FeV3O7 (R-3)

The starting structure is that of ZnMn3O7 (R-3), with Mn replaced by V, and Zn replaced by Fe.

VASP relaxed the atoms and the lattice in PBE+U, with PBE PAW potentials (O, V_pv, Fe_pv), a 520 eV cutoff, Gaussian smearing of 0.05 eV, U = 3.25 eV on V d, U = 5.3 eV on Fe d and 4×4×4 k-points along the computed cell's own vectors. r2SCAN was run once at that geometry, with no U, from the same starting spins. The spins are collinear and spin–orbit coupling is left out, so no moment has an orbital part. An atom's moment is the part within a sphere round it, so the atoms' moments needn't add up to the cell's. In a test, such moments on V to Ni lay typically 0.2 to 0.4 μB from measured ordered moments. In a test, a search of spin orders like the one below ended with antiparallel spins for three in four known antiferromagnets, and with parallel ones for seven in eight ferromagnets.

Computing times, on virtual CPUs of a shared server
Method | k-points | Work | Runs | Total CPU time
PBE+U (VASP) | 4×4×4 | 1 cell of 22 atoms, relaxed | 12 | 7.7 h
r2SCAN (VASP) | 4×4×4 | 1 cell of 22 atoms, fixed geometry | 1 | 59 min
A total includes any relaxation, mostly from another method's geometry, and further runs for band edges, spin states, other properties or references, whose cells and meshes can differ.

The PBE+U formation energy is against the pure elements, each relaxed by the same method but with no U on V or Fe. It includes the fitted corrections of Wang et al. (2021) that the Materials Project uses: −0.687 eV for each O, −1.700 eV for each V and −2.256 eV for each Fe. In a test on known compounds, such values lay typically 0.05 eV per atom from measured enthalpies, and over 0.18 in one case of ten. It doesn't show whether the crystal is stable against other compounds.

The crystal is trigonal, R-3 (No. 148, hexagonal axes), with a = 7.824 Å, c = 14.594 Å. These and the sites are of the conventional cell, and the computed one has 22 atoms.

Element | Site | Position | Spin moment in PBE+U (μB) | Spin moment in r2SCAN (μB)
O | 18f | 0.1050, 0.6229, 0.0675 | 0.05 | 0.05
O | 18f | 0.2493, 0.0594, 0.0742 | 0.13 | 0.15
O | 6c | 0, 0, 0.2588 | 0.10 | 0.12
V | 18f | 0.1290, 0.4213, 0.0052 | −1.29 | −1.22
Fe | 6c | 0, 0, 0.1273 | 4.21 | 3.96

Net spin moment of the 22-atom cell: PBE+U gives 2.00 μB, r2SCAN gives 2.00 μB
Formation energy: PBE+U gives −2.224 eV/atom
Volume: PBE+U gives 11.72 Å³ per atom

In PBE+U the state given has antiparallel spins that don't cancel, and a gap at the computed k-points. Its spins started with sizes of 3 μB on V and 5 μB on Fe. The crystal was first relaxed from a start with parallel spins, and two other patterns of signs were then tried at that geometry. The lower lay 34 meV per atom of Fe or V below the first state, so it was relaxed in its turn and is the one given. The first had parallel spins, with a net moment of 18.00 μB for this cell. An order that wasn't tried may lie lower. The relaxation kept the symmetry of the atoms and their starting spins. Any distortions of under 0.02 Å were then averaged out.